Computed properties of GdInO3 (C2/m)

GdInO3 was derived from GdGaO3 (C2/m; itself made from Ga2O3 by substitution) by replacing Ga by In.

Structure relaxed by PBE in the program VASP. Relaxed separately: the machine-learned potential SevenNet-l3i5.

Computing times, on virtual CPUs of a shared server
Method | k-points | One run
PBE (VASP) | 8×4×8 | 12 min on 16 CPUs
SevenNet-l3i5 | n/a | under 1 s on 1 CPU
One run is the wall time to compute the 10-atom cell from scratch, at fixed geometry with those k-points, plus any analysis of its bands, orbitals and charges, which differs between methods.

A machine-learned potential finds that this structure, once disturbed, distorts and gains at least 6 meV per atom. PBE: Without U the 4f levels lie too near the Fermi level. The spins were started parallel, and another order may lie lower.

Band gap (eV): PBE gives 2.28
Formation energy (eV/atom): PBE gives −2.437, SevenNet-l3i5 gives −2.432
Spin moment per atom (μB): PBE gives 1.40
Volume per atom (Å³): PBE gives 14.95, SevenNet-l3i5 gives 14.95

In PBE the valence edge is mainly O p; the conduction edge is mainly In s and O s.

At 0 K, SevenNet-l3i5 finds almost no stiffness against one strain.

The crystal is monoclinic, C2/m (No. 12), with a = 12.400 Å, b = 3.438 Å, c = 7.277 Å, β = 105.4°. Its sites are O 4i (0.4846, 0, 0.207), 4i (0.1595, 0, 0.527), 4i (0.2154, 0, 0.152); In 4i (0.6559, 0, 0.338); Gd 4i (0.1292, 0, 0.828). Gd has 6 O at 2.20 to 2.56 Å; In has 6 O at 2.08 to 2.42 Å.